Relaxed structures: GeSiN2O

In GeSiN2O, every Ge atom was replaced by Ti or Hf. Each began in the structure of GeSiN2O, and the atoms and the lattice relaxed within its symmetry.

TiSiN2O (Cm), relaxed in PBEsol (GPAW):
{"group": "Cm", "cell": {"a": 5.321, "b": 9.594, "c": 5.2, "beta": 99.81}, "sites": [["N", "4b", 0.0345, 0.2543, 0.1014], ["N", "4b", 0.3806, 0.2975, 0.592], ["O", "2a", 0.296, 0, 0.7626], ["O", "2a", 0.3194, 0.5, 0.2008], ["Si", "4b", 0.3154, 0.3318, 0.2654], ["Ti", "4b", 0.2118, 0.1794, 0.8023]]}

HfSiN2O (Cm), relaxed in PBEsol (GPAW):
{"group": "Cm", "cell": {"a": 5.484, "b": 9.834, "c": 5.335, "beta": 99.57}, "sites": [["Hf", "4b", 0.2159, 0.1767, 0.8037], ["N", "4b", 0.0306, 0.2526, 0.1148], ["N", "4b", 0.3696, 0.3107, 0.5883], ["O", "2a", 0.3097, 0.5, 0.1912], ["O", "2a", 0.3428, 0, 0.7412], ["Si", "4b", 0.3077, 0.3344, 0.2697]]}

HfSiN2O (Cm), held on the lattice of GeSiN2O, relaxed in PBEsol (GPAW):
{"group": "Cm", "cell": {"a": 5.649, "b": 9.142, "c": 5.007, "beta": 90.51}, "sites": [["Hf", "4b", 0.3314, 0.325, 0.2075], ["N", "4b", 0.1503, 0.1681, 0.3938], ["N", "4b", 0.4526, 0.2269, 0.8607], ["O", "2a", 0.1175, 0, 0.856], ["O", "2a", 0.1522, 0.5, 0.2773], ["Si", "4b", 0.1808, 0.166, 0.7287]]}
